Relaxed structures: MgZnSe2

Hydrostatic pressure was applied to MgZnSe2. The atoms and the lattice relaxed at each pressure.

MgZnSe2 (R3m), at 1.5 GPa, relaxed in PBEsol (VASP):
{"group": "R3m", "cell": {"a": 4.048, "c": 19.972}, "sites": [["Mg", "3a", 0, 0, 0.0004], ["Se", "3a", 0, 0, 0.1282], ["Se", "3a", 0, 0, 0.6213], ["Zn", "3a", 0, 0, 0.5]]}

MgZnSe2 (R3m), at 3 GPa, relaxed in PBEsol (VASP):
{"group": "R3m", "cell": {"a": 4.016, "c": 19.828}, "sites": [["Mg", "3a", 0, 0, 0.0006], ["Se", "3a", 0, 0, 0.1282], ["Se", "3a", 0, 0, 0.6213], ["Zn", "3a", 0, 0, 0.4999]]}

MgZnSe2 (R3m), at 4.5 GPa, relaxed in PBEsol (VASP):
{"group": "R3m", "cell": {"a": 3.987, "c": 19.698}, "sites": [["Mg", "3a", 0, 0, 0.0007], ["Se", "3a", 0, 0, 0.1282], ["Se", "3a", 0, 0, 0.6213], ["Zn", "3a", 0, 0, 0.4998]]}

MgZnSe2 (R3m), at 6 GPa, relaxed in PBEsol (VASP):
{"group": "R3m", "cell": {"a": 3.96, "c": 19.579}, "sites": [["Mg", "3a", 0, 0, 0.0008], ["Se", "3a", 0, 0, 0.1281], ["Se", "3a", 0, 0, 0.6213], ["Zn", "3a", 0, 0, 0.4998]]}
